Relaxed structures: KLiO8I2

Hydrostatic pressure was applied to KLiO8I2. The atoms and the lattice relaxed at each pressure.

KLiO8I2 (R-3m), unstable to distortion according to a learned potential, relaxed in PBE (CP2K):
{"group": "R-3m", "cell": {"a": 5.947, "c": 20.318}, "sites": [["I", "6c", 0, 0, 0.2756], ["K", "3b", 0, 0, 0.5], ["Li", "3a", 0, 0, 0], ["O", "6c", 0, 0, 0.3662], ["O", "18h", 0.0094, 0.5047, 0.5803]]}

KLiO8I2 (R-3m), at 2.5 GPa, relaxed in PBEsol (VASP):
{"group": "R-3m", "cell": {"a": 5.628, "c": 19.061}, "sites": [["I", "6c", 0, 0, 0.2727], ["K", "3b", 0, 0, 0.5], ["Li", "3a", 0, 0, 0], ["O", "6c", 0, 0, 0.366], ["O", "18h", 0.0164, 0.5082, 0.5777]]}

KLiO8I2 (R-3m), at 2.5 GPa, relaxed in PBE (CP2K):
{"group": "R-3m", "cell": {"a": 5.754, "c": 19.605}, "sites": [["I", "6c", 0, 0, 0.2722], ["K", "3b", 0, 0, 0.5], ["Li", "3a", 0, 0, 0], ["O", "6c", 0, 0, 0.3659], ["O", "18h", 0.0208, 0.5104, 0.5767]]}

KLiO8I2 (R-3m), at 5 GPa, relaxed in PBEsol (VASP):
{"group": "R-3m", "cell": {"a": 5.524, "c": 18.692}, "sites": [["I", "6c", 0, 0, 0.271], ["K", "3b", 0, 0, 0.5], ["Li", "3a", 0, 0, 0], ["O", "6c", 0, 0, 0.366], ["O", "18h", 0.0229, 0.5114, 0.5761]]}

KLiO8I2 (R-3m), at 5 GPa, relaxed in PBE (CP2K):
{"group": "R-3m", "cell": {"a": 5.643, "c": 19.188}, "sites": [["I", "6c", 0, 0, 0.2707], ["K", "3b", 0, 0, 0.5], ["Li", "3a", 0, 0, 0], ["O", "6c", 0, 0, 0.3663], ["O", "18h", 0.0275, 0.5137, 0.5752]]}

KLiO8I2 (R-3m), at 7.5 GPa, relaxed in PBEsol (VASP):
{"group": "R-3m", "cell": {"a": 5.45, "c": 18.417}, "sites": [["I", "6c", 0, 0, 0.27], ["K", "3b", 0, 0, 0.5], ["Li", "3a", 0, 0, 0], ["O", "6c", 0, 0, 0.3662], ["O", "18h", 0.0275, 0.5137, 0.5751]]}

KLiO8I2 (R-3m), at 7.5 GPa, relaxed in PBE (CP2K):
{"group": "R-3m", "cell": {"a": 5.563, "c": 18.878}, "sites": [["I", "6c", 0, 0, 0.2697], ["K", "3b", 0, 0, 0.5], ["Li", "3a", 0, 0, 0], ["O", "6c", 0, 0, 0.3667], ["O", "18h", 0.0324, 0.5162, 0.5743]]}
